Relaxed structures: Sr3Nb2TiO9

One point defect at a time was put into Sr3Nb2TiO9: Sr vacancy (site 1 of 2); Nb-on-Sr antisite (site 1 of 2); Nb vacancy. The perfect cell has 30 atoms. Its lattice was held, and the atoms relaxed.

A neutral Sr vacancy (site 1 of 2) in Sr3Nb2TiO9 (P-3m1), 30-atom cell, relaxed in PBEsol (VASP):
29
Lattice="0 2.8123 -4.8711 0 2.8123 4.8711 13.7911 0 0" pbc="T T T"
O 4.659 2.812 -3.297
O 11.462 2.812 -3.249
O 6.908 1.412 -2.432
O 6.908 4.213 -2.432
Nb 5.613 2.812 -1.624
Sr 9.228 2.812 -1.624
Nb 12.674 2.812 -1.624
O 4.659 1.364 -0.787
O 11.462 1.405 -0.811
O 11.462 4.22 -0.811
O 4.659 4.261 -0.787
Sr 0.153 0 0
Ti 3.378 0 0
Sr 6.839 0 0
Ti 10.373 0 0
O 6.908 2.812 -0.007
O 13.72 2.812 0.041
O 2.306 1.398 0.807
O 9.199 1.4 0.808
O 2.306 4.227 0.807
O 9.199 4.225 0.808
Nb 1.244 2.812 1.624
Sr 4.454 2.812 1.624
Nb 8.069 2.812 1.624
Sr 11.534 2.812 1.624
O 13.72 1.442 2.415
O 13.72 4.183 2.415
O 2.306 2.812 3.257
O 9.199 2.812 3.255

A neutral Nb-on-Sr antisite (site 1 of 2) in Sr3Nb2TiO9 (P-3m1), 30-atom cell, relaxed in PBEsol (VASP):
30
Lattice="0 2.8123 -4.8711 0 2.8123 4.8711 13.7911 0 0" pbc="T T T"
O 4.522 2.812 -3.299
O 11.445 2.812 -3.256
Nb 3.246 2.812 -1.624
Nb 5.736 2.812 -1.624
Sr 9.288 2.812 -1.624
Nb 12.611 2.812 -1.624
O 4.522 1.361 -0.786
O 11.445 1.399 -0.808
O 11.445 4.226 -0.808
O 4.522 4.263 -0.786
Sr 0.009 0 0
Ti 3.305 0 0
Sr 6.933 0 0
Ti 10.342 0 0
O 6.845 2.812 0.024
O 13.715 2.812 0.034
O 2.291 1.417 0.818
O 9.167 1.394 0.805
O 2.291 4.208 0.818
O 9.167 4.231 0.805
Nb 1.124 2.812 1.624
Sr 4.546 2.812 1.624
Nb 8.073 2.812 1.624
Sr 11.491 2.812 1.624
O 6.845 1.427 2.423
O 13.715 1.436 2.419
O 6.845 4.198 2.423
O 13.715 4.189 2.419
O 2.291 2.812 3.235
O 9.167 2.812 3.262

A neutral Nb vacancy in Sr3Nb2TiO9 (P-3m1), 30-atom cell, relaxed in PBEsol (VASP):
29
Lattice="0 2.8123 -4.8711 0 2.8123 4.8711 13.7911 0 0" pbc="T T T"
O 4.706 2.812 -3.257
O 11.341 2.812 -3.251
O 6.947 1.418 -2.429
O 13.668 1.438 -2.417
O 6.947 4.206 -2.429
O 13.668 4.187 -2.417
Sr 2.108 2.812 -1.624
Nb 5.693 2.812 -1.624
Sr 9.254 2.812 -1.624
Nb 12.706 2.812 -1.624
O 4.706 1.398 -0.807
O 11.341 1.403 -0.81
O 4.706 4.227 -0.807
O 11.341 4.221 -0.81
Sr 0.271 0 0
Ti 3.375 0 0
Sr 6.888 0 0
Ti 10.422 0 0
O 6.947 2.812 -0.014
O 13.668 2.812 -0.036
O 2.412 1.339 0.773
O 9.135 1.387 0.801
O 9.135 4.238 0.801
O 2.412 4.286 0.773
Sr 4.203 2.812 1.624
Nb 8.117 2.812 1.624
Sr 11.809 2.812 1.624
O 2.412 2.812 3.325
O 9.135 2.812 3.27
